Relaxed structures: Sr2Sn2As3Cl3

In Sr2Sn2As3Cl3, every Sn atom was replaced by Ge or Pb. Each began in the structure of Sr2Sn2As3Cl3, and the atoms and the lattice relaxed within its symmetry.

Sr2Sn2As3Cl3 (Cm), unstable to distortion according to a learned potential, relaxed in PBE (GPAW):
{"group": "Cm", "cell": {"a": 15.893, "b": 4.517, "c": 8.936, "beta": 114.12}, "sites": [["As", "2a", 0.2325, 0, 0.4929], ["As", "2a", 0.3157, 0.5, 0.5404], ["As", "2a", 0.4932, 0, 0.4717], ["Cl", "2a", 0.1472, 0.5, 0.9907], ["Cl", "2a", 0.3129, 0, 0.9709], ["Cl", "2a", 0.4899, 0.5, 0.0562], ["Sn", "2a", 0.1024, 0, 0.6449], ["Sn", "2a", 0.112, 0.5, 0.3177], ["Sr", "2a", 0.3452, 0.5, 0.1879], ["Sr", "2a", 0.4489, 0, 0.8268]]}

Sr2Ge2As3Cl3 (Cm), held on the lattice of Sr2Sn2As3Cl3, relaxed in PBE (GPAW):
{"group": "Cm", "cell": {"a": 15.892, "b": 4.518, "c": 8.935, "beta": 114.12}, "sites": [["As", "2a", 0.0133, 0.5, 0.4879], ["As", "2a", 0.2267, 0, 0.465], ["As", "2a", 0.3108, 0.5, 0.5408], ["Cl", "2a", 0.1425, 0.5, 0.99], ["Cl", "2a", 0.3065, 0, 0.9686], ["Cl", "2a", 0.4863, 0.5, 0.0661], ["Ge", "2a", 0.1136, 0, 0.6214], ["Ge", "2a", 0.1148, 0.5, 0.3362], ["Sr", "2a", 0.3368, 0.5, 0.1824], ["Sr", "2a", 0.4486, 0, 0.8416]]}
